Crystal record: Sn3SiGe2C2 (Cmm2)

Sn3SiGe2C2 was built from SiGe (F-43m) by replacing 75% of the Si by Sn in an ordered pattern, then replacing 50% of the Ge by C in an ordered pattern.

The DFT code relaxed the cell in PBE, with the DFT code's soft PAW datasets, plane waves to 420 eV, Gaussian smearing of 0.1 eV. A copy was also relaxed with the machine-learned potential PET-OMat-S and r2SCAN.

Computing times, on virtual CPUs of a shared Intel Xeon (Granite Rapids) server
Method | k-points | One run
PBE | 6×6×6 | 1.9 min on 1 CPU
r2SCAN | 6×6×6 | 54 s on 1 CPU
PET-OMat-S | n/a | under 1 s on 1 CPU
One run is the wall time to compute the 8-atom cell from scratch, at fixed geometry with those k-points, plus any analysis of its bands, orbitals and charges, which differs between methods.

A machine-learned potential finds that this structure, once disturbed, distorts and gains at least 24 meV per atom. The density of states is a broadened average over interpolated bands, and can be 20% or more from the value at the Fermi level itself. The formation energy's elemental references include diamond-cubic C.

The crystal is orthorhombic (Cmm2). Its primitive cell in JSON:
{"lattice_angstrom": [[0.4322, 5.3343, 0.0], [-5.3343, -0.4322, 0.0], [0.0, 0.0, 5.7714]], "species": ["Sn", "Sn", "Sn", "Si", "Ge", "Ge", "C", "C"], "fractional": [[0.0, 0.0, 0.9788], [0.5, 0.0, 0.573], [0.0, 0.5, 0.573], [0.5, 0.5, 0.932], [0.2742, 0.7258, 0.2119], [0.7258, 0.2742, 0.2119], [0.7337, 0.7337, 0.7597], [0.2663, 0.2663, 0.7597]]}

Formation energy (eV/atom): PBE gives 0.547, PET-OMat-S gives 0.534, r2SCAN gives 0.560
Volume per atom (Å³): PBE gives 20.39, PET-OMat-S gives 20.50, r2SCAN gives 19.81
Bulk modulus (GPa): PET-OMat-S gives 71
Density of states within 0.4 eV of E_F (states/eV per atom): PBE gives 0.28, r2SCAN gives 0.24

It has no band gap in PBE.

At 0 K, PBE finds a vibration that is very soft or unstable. In PBE it is unstable against its elements.